Relaxed structures: W2Mo

In W2Mo, every Mo atom was replaced by Nb or Ta. Each began in the structure of W2Mo, and the atoms and the lattice relaxed within its symmetry.

W2Mo (I4/mmm), relaxed in PBE+SOC (VASP):
{"group": "I4/mmm", "cell": {"a": 3.167, "c": 9.514}, "sites": [["Mo", "2a", 0, 0, 0], ["W", "4e", 0, 0, 0.3332]]}

W2Nb (I4/mmm), relaxed in PBE+SOC (VASP):
{"group": "I4/mmm", "cell": {"a": 3.209, "c": 9.703}, "sites": [["Nb", "2a", 0, 0, 0], ["W", "4e", 0, 0, 0.3293]]}

W2Ta (I4/mmm), relaxed in PBE+SOC (VASP):
{"group": "I4/mmm", "cell": {"a": 3.206, "c": 9.701}, "sites": [["Ta", "2a", 0, 0, 0], ["W", "4e", 0, 0, 0.3293]]}

W2Ta (I4/mmm), held on the lattice of W2Mo, relaxed in PBEsol (our DFT code):
{"group": "I4/mmm", "cell": {"a": 3.145, "c": 9.448}, "sites": [["Ta", "2a", 0, 0, 0], ["W", "4e", 0, 0, 0.3303]]}

W2Ta (I4/mmm), held on the lattice of W2Mo, relaxed in PBE+SOC (VASP):
{"group": "I4/mmm", "cell": {"a": 3.167, "c": 9.514}, "sites": [["Ta", "2a", 0, 0, 0], ["W", "4e", 0, 0, 0.3298]]}
